Relaxed structures: Hf2CN

Films of Hf2CN with (10-10) faces were cut to different thicknesses. Each has the bulk's composition, and bare surfaces. The in-plane lattice was held at the bulk's, and all atoms relaxed.

Hf2CN (P-3m1), relaxed in PBEsol:
{"group": "P-3m1", "cell": {"a": 3.169, "c": 5.459}, "sites": [["C", "1a", 0, 0, 0], ["Hf", "2d", "1/3", "2/3", 0.2456], ["N", "1b", 0, 0, 0.5]]}

The (10-10) surface of Hf2CN (P-3m1), 5.5 Å film, relaxed in PBEsol:
8
Lattice="3.1693 0 0 0 5.4586 0 0 0 17.5745" pbc="T T F"
Hf 0 1.39 6.736
C 1.585 0.058 7.36
N 1.585 2.743 7.446
Hf 0 4.111 8.177
Hf 1.585 1.348 9.398
N 0 2.716 10.129
C 0 5.401 10.214
Hf 1.585 4.069 10.839

The (10-10) surface of Hf2CN (P-3m1), 8.2 Å film, relaxed in PBEsol:
12
Lattice="3.1693 0 0 0 5.4586 0 0 0 20.3192" pbc="T T F"
Hf 0 1.416 6.721
C 1.585 0.07 7.334
N 1.585 2.773 7.462
Hf 0 4.149 8.218
Hf 1.585 1.366 9.316
C 0 0 10.16
N 0 2.729 10.16
Hf 1.585 4.092 11.003
Hf 0 1.31 12.101
N 1.585 2.685 12.857
C 1.585 5.389 12.985
Hf 0 4.043 13.599

The (10-10) surface of Hf2CN (P-3m1), 11.0 Å film, relaxed in PBEsol:
16
Lattice="3.1693 0 0 0 5.4586 0 0 0 23.0638" pbc="T T F"
Hf 0 1.429 6.725
C 1.585 0.079 7.325
N 1.585 2.791 7.469
Hf 0 4.165 8.222
Hf 1.585 1.384 9.296
C 0 5.451 10.149
N 0 2.743 10.18
Hf 1.585 4.124 11.05
Hf 0 1.335 12.014
C 1.585 0.008 12.915
N 1.585 2.715 12.884
Hf 0 4.075 13.768
Hf 1.585 1.294 14.842
N 0 2.668 15.595
C 0 5.38 15.739
Hf 1.585 4.029 16.338
